Relaxed structures: Y3GaO6

A uniaxial stress strained Y3GaO6 along [001]. Positive strain is tensile. Indices refer to the conventional cell of the ordered crystal (Cmc21). The atoms and the rest of the lattice relaxed, so that the only stress is the imposed one.

Y3GaO6 (Cmc21), relaxed in PBEsol (VASP):
{"group": "Cmc2_1", "cell": {"a": 8.791, "b": 11.028, "c": 5.38}, "sites": [["Ga", "4a", 0, 0.1928, 0.501], ["O", "4a", 0, 0.0382, 0.3548], ["O", "4a", 0, 0.2156, 0.8394], ["O", "8b", 0.1587, 0.2639, 0.3207], ["O", "8b", 0.1602, 0.4835, 0.8052], ["Y", "4a", 0, 0.3978, 0.0798], ["Y", "8b", 0.1932, 0.1052, 0.0319]]}

Y3GaO6 (Cmc21), -0.5% uniaxial strain along [001], relaxed in PBEsol (VASP):
{"group": "Cmc2_1", "cell": {"a": 8.803, "b": 11.043, "c": 5.353}, "sites": [["Ga", "4a", 0, 0.1929, 0.5007], ["O", "4a", 0, 0.0386, 0.3533], ["O", "4a", 0, 0.2155, 0.8403], ["O", "8b", 0.1587, 0.264, 0.3208], ["O", "8b", 0.1602, 0.4834, 0.8055], ["Y", "4a", 0, 0.3977, 0.0801], ["Y", "8b", 0.1931, 0.1052, 0.032]]}

Y3GaO6 (Cmc21), +0.5% uniaxial strain along [001], relaxed in PBEsol (VASP):
{"group": "Cmc2_1", "cell": {"a": 8.78, "b": 11.012, "c": 5.407}, "sites": [["Ga", "4a", 0, 0.1927, 0.5013], ["O", "4a", 0, 0.0377, 0.3564], ["O", "4a", 0, 0.2157, 0.8386], ["O", "8b", 0.1587, 0.2637, 0.3206], ["O", "8b", 0.1602, 0.4836, 0.8049], ["Y", "4a", 0, 0.3978, 0.0796], ["Y", "8b", 0.1933, 0.1051, 0.0319]]}

Y3GaO6 (Cmc21), +1% uniaxial strain along [001], relaxed in PBEsol (VASP):
{"group": "Cmc2_1", "cell": {"a": 8.769, "b": 10.997, "c": 5.433}, "sites": [["Ga", "4a", 0, 0.1927, 0.5017], ["O", "4a", 0, 0.0373, 0.3581], ["O", "4a", 0, 0.2159, 0.8378], ["O", "8b", 0.1586, 0.2636, 0.3206], ["O", "8b", 0.1603, 0.4838, 0.8046], ["Y", "4a", 0, 0.3978, 0.0793], ["Y", "8b", 0.1934, 0.1051, 0.0318]]}

Y3GaO6 (Cmc21), +1% uniaxial strain along [001], other dimensions held, relaxed in PBEsol (VASP):
{"group": "Cmc2_1", "cell": {"a": 8.791, "b": 11.027, "c": 5.433}, "sites": [["Ga", "4a", 0, 0.1927, 0.5014], ["O", "4a", 0, 0.0378, 0.3576], ["O", "4a", 0, 0.2155, 0.838], ["O", "8b", 0.1584, 0.2638, 0.3207], ["O", "8b", 0.1603, 0.4838, 0.8046], ["Y", "4a", 0, 0.3979, 0.0794], ["Y", "8b", 0.1935, 0.1052, 0.0319]]}
